Ti2NbVO8 (P1)

Ti2NbVO8 was built from TiVO4 (Pc; itself made from VO2 by substitution) by replacing 50% of the V by Nb in an ordered pattern.

How was it computed?
We optimised the atoms and lattice with plane-wave PBEsol. For comparison we relaxed it with the machine-learned potential PET-OMat-S.

Computing times, on virtual CPUs of a shared Intel Xeon (Granite Rapids) server
Method | k-points | One run
PBEsol | 6×7×6 | 2.2 min on 8 CPUs
r2SCAN | 6×7×6 | 2.8 min on 8 CPUs
HSE06 | 4×4×4 | 6.7 min on 12 CPUs
PET-OMat-S | n/a | under 1 s on 1 CPU
One run is the wall time to compute the 12-atom cell from scratch, at fixed geometry with those k-points, plus any analysis of its bands, orbitals and charges, which differs between methods.

PBEsol often misses the gap of magnetic compounds like this one. Bulk Ti2NbVO8 was computed with parallel spins. At its relaxed geometry under PBEsol, the lower of two antiparallel starts ends about 35 meV per magnetic atom higher, and no other order was tried.

Where are the atoms?
data_Ti2NbVO8
_symmetry_space_group_name_H-M 'P1'
_symmetry_Int_Tables_number 1
_cell_length_a 4.63
_cell_length_b 5.493
_cell_length_c 5.497
_cell_angle_alpha 65.19
_cell_angle_beta 89.93
_cell_angle_gamma 89.84
loop_
_atom_site_label
_atom_site_fract_x
_atom_site_fract_y
_atom_site_fract_z
O1 0.4454 0.9001 0.4043
O2 0.9477 0.0918 0.1062
O3 0.0549 0.0978 0.6015
O4 0.5516 0.9005 0.9035
O5 0.9468 0.6026 0.5962
O6 0.443 0.4018 0.9051
O7 0.5492 0.3968 0.4047
O8 0.0483 0.5925 0.1015
Ti1 0.2584 0.7597 0.7356
Ti2 0.755 0.7445 0.2379
Nb1 0.7527 0.2589 0.7528
V1 0.247 0.2528 0.2508

What does the calculation predict?
Method | Formation energy (eV/atom) | Spin moment per atom (μB) | Volume per atom (Å³) | Bulk modulus (GPa)
PBEsol | −2.825 | 0.16 | 10.58 | n/a
PET-OMat-S | n/a | n/a | 11.27 | 160

It has no band gap in PBEsol.

What is known of its stability?
At 0 K, PET-OMat-S finds no imaginary vibration in a supercell of 24 atoms. Its PBEsol energy of mixing from TiVO4 and TiNbO4 in the Pc structure is −20 meV/atom.